Crystal record: Na2RbAgF6 (Fm-3m)

This crystal was modelled from Cs2RbAgF6 (Fm-3m) by replacing Cs by Na.

The geometry is from r2SCAN (our DFT code, 500 eV cutoff) under symmetry constraints. Values from the hybrid HSE06 (our DFT code), the machine-learned potential PET-MAD-S 1.6 and MS1 (VASP) follow a separate relaxation.

Computing times, on virtual CPUs of a shared AMD EPYC server
Method | k-points | One run
r2SCAN (our DFT code) | 7×7×7 | 26 s on 1 CPU
r2SCAN (VASP) | 7×7×7 | not given
MS1 (VASP) | 7×7×7 | not given
HSE06 (our DFT code) | 7×7×7 | 62 s on 8 CPUs
PET-MAD-S 1.6 | n/a | under 1 s on 1 CPU
One run is the wall time to compute the 10-atom cell from scratch, at fixed geometry with those k-points, plus any analysis of its bands, orbitals and charges, which differs between methods.

A machine-learned potential finds that this structure, once disturbed, distorts and gains at least 237 meV per atom. HSE06 tends to make a metal's bands too wide and its moments too large, so a GGA is often nearer to measurement. MS1 is a meta-GGA “made simple”, with one fitted parameter. The density of states is a broadened average over interpolated bands, and can be 20% or more from the value at the Fermi level itself. A review of the runs doubts the density of states, as the average over energy may be far from the value at the Fermi level itself, and can even change the other way.

Cubic, Fm-3m (No. 225), with a = 9.185 Å
F 24e (0, 0, 0.275)
Rb 4a (0, 0, 0)
Ag 4b (0, 0, 1/2)
Na 8c (1/4, 1/4, 1/4)

Property | r2SCAN | HSE06 | PET-MAD-S 1.6 | MS1
Formation energy (eV/atom) | −1.957 | −1.735 | −1.992 | −1.789
Volume per atom (Å³) | 19.37 | 19.56 | 19.56 | 19.76
Density of states at E_F (states/eV per atom) | 0.95 | 0.92 | n/a | 0.97
Highest phonon at Γ (cm⁻¹) | 484 | 478 | 492 | n/a

It has no band gap in r2SCAN, and the states at the Fermi level are mainly F p and Ag d. It has none in HSE06 either. LDA in the program GPAW disagrees on the volume per atom, giving 17.87 Å³. r2SCAN+D4+SOC in our DFT code has no result, as its dispersion term jumps near this geometry.

At 0 K, r2SCAN finds it unstable, with imaginary vibration at the zone centre (down to 126i cm⁻¹).